Crystal record: Se3O4 (Pmmm)

Se3O4 was modelled from S3O4 (Pmmm) by replacing S by Se.

PBE+D3(BJ): plane-wave DFT, gave the structure

Computing times, on virtual CPUs of a shared Intel Xeon (Granite Rapids) server
Method | k-points | One run
PBE+D3(BJ) | 5×4×5 | 2.2 min on 1 CPU
r2SCAN | 5×4×5 | 71 s on 1 CPU
One run is the wall time to compute the 14-atom cell from scratch, at fixed geometry with those k-points, plus any analysis of its bands, orbitals and charges, which differs between methods.

An atom moved by 0.9 Å as the cell relaxed, so its bonds may not be those that it was built with. A machine-learned potential finds that this structure, once disturbed, distorts and gains at least 253 meV per atom. The density of states is a broadened average over interpolated bands, and can be 20% or more from the value at the Fermi level itself.

Formation energy (eV/atom): PBE+D3(BJ) gives −0.206
Volume per atom (Å³): PBE+D3(BJ) gives 17.70
Density of states within 0.4 eV of E_F (states/eV per atom): PBE+D3(BJ) gives 0.18

It has no band gap in PBE+D3(BJ), and the states at the Fermi level are mainly Se p and O p.

data_Se3O4
_symmetry_space_group_name_H-M 'Pmmm'
_symmetry_Int_Tables_number 47
_cell_length_a 5.224
_cell_length_b 6.063
_cell_length_c 7.824
_cell_angle_alpha 90
_cell_angle_beta 90
_cell_angle_gamma 90
loop_
_atom_site_label
_atom_site_fract_x
_atom_site_fract_y
_atom_site_fract_z
O1 0.2611 0.209 0.3171
Se1 0.5 0 0.2476
Se2 0 0.2092 0.5
Se3 0 0.5 0.1345